Relaxed structures: InGa4Sb5

Films of InGa4Sb5 with (11-20) faces were cut to different thicknesses. Each has the bulk's composition, and bare surfaces. Indices refer to the conventional cell of the ordered crystal (R3m). On the cubic axes of the simpler crystal in which Ga and In aren't told apart, (11-20) is of the type {110}. The in-plane lattice was held at the bulk's, and all atoms relaxed.

The (11-20) surface of InGa4Sb5 (R3m), 4.4 Å film, relaxed in PBEsol (VASP):
20
Lattice="18.0821 0 0 -1.0612 7.5127 0 0 0 15.1903" pbc="T T F"
Sb 4.568 1.761 6.03
Sb 7.619 4.785 6.249
Sb 0.081 6.095 6.224
Sb 11.851 0.219 6.257
Sb 15.023 3.16 6.252
Ga 6.797 2.476 7.243
Ga 14.159 0.908 7.329
Ga 17.326 3.848 7.341
Ga 9.924 5.478 7.325
In 2.543 6.955 7.303
Ga 17.856 0.091 7.85
Ga 10.455 1.722 7.865
In 3.073 3.198 7.888
Ga 13.628 4.665 7.862
Ga 6.266 6.232 7.947
Sb 8.15 1.029 8.941
Sb 11.321 3.976 8.934
Sb 14.493 6.917 8.938
Sb 0.612 2.339 8.967
Sb 4.037 5.517 9.16

The (11-20) surface of InGa4Sb5 (R3m), 6.6 Å film, relaxed in PBEsol (VASP):
30
Lattice="18.0821 0 0 -1.0612 7.5127 0 0 0 17.3805" pbc="T T F"
Sb 4.386 2.005 6.073
Sb 11.648 0.41 6.277
Sb 14.816 3.374 6.283
Sb 7.484 4.918 6.272
Sb -0.197 6.365 6.267
In 2.508 6.943 6.825
Ga 6.831 2.441 6.94
Ga 14.136 0.917 6.987
Ga 17.306 3.89 6.989
Ga 9.965 5.452 6.981
Sb 8.181 0.963 8.69
Ga 10.851 1.304 8.69
Sb 0.619 2.394 8.69
In 3.476 2.738 8.69
Sb 11.345 3.959 8.69
Ga 14.016 4.277 8.69
Sb 4.047 5.509 8.69
Ga 6.716 5.805 8.69
Sb 14.461 6.939 8.69
Ga -0.948 7.248 8.69
Ga 14.136 0.917 10.394
Ga 6.831 2.441 10.44
Ga 17.306 3.89 10.391
Ga 9.965 5.452 10.4
In 2.508 6.943 10.556
Sb 11.648 0.41 11.104
Sb 14.816 3.374 11.098
Sb 7.484 4.918 11.108
Sb -0.197 6.365 11.114
Sb 4.386 2.005 11.307

The (11-20) surface of InGa4Sb5 (R3m), 8.8 Å film, relaxed in PBEsol (VASP):
40
Lattice="18.0821 0 0 -1.0612 7.5127 0 0 0 19.5708" pbc="T T F"
Sb 4.434 1.957 5.916
Sb 11.68 0.394 6.267
Sb 14.79 3.375 6.269
Sb 7.471 4.927 6.262
Sb -0.197 6.366 6.253
In 2.469 7.015 6.93
Ga 6.78 2.484 7.008
Ga 14.114 0.963 7.113
Ga 17.232 3.947 7.091
Ga 9.905 5.501 7.097
In 3.359 2.851 8.389
Ga 10.765 1.394 8.571
Ga 13.905 4.377 8.585
Ga 6.594 5.913 8.584
Ga -1.006 7.35 8.596
Sb 0.557 2.466 8.749
Sb 8.124 1.032 8.758
Sb 11.267 4.016 8.784
Sb 3.964 5.562 8.786
Sb 14.433 6.994 8.794
Sb 11.798 0.26 10.787
Sb 4.494 1.806 10.784
Sb 14.963 3.238 10.777
Sb 7.593 4.789 10.813
Sb 0.027 6.222 10.822
Ga 14.435 0.621 10.986
Ga 7.124 2.156 10.987
Ga -0.475 3.593 10.975
Ga 10.234 5.15 10.999
In 2.828 6.608 11.182
Ga 17.762 0.19 12.48
Ga 10.436 1.745 12.474
Ga 13.584 4.719 12.458
In 3 3.259 12.641
Ga 6.249 6.24 12.563
Sb 8.001 1.171 13.309
Sb 0.334 2.609 13.318
Sb 11.149 4.151 13.304
Sb 14.26 7.131 13.301
Sb 3.903 5.713 13.655
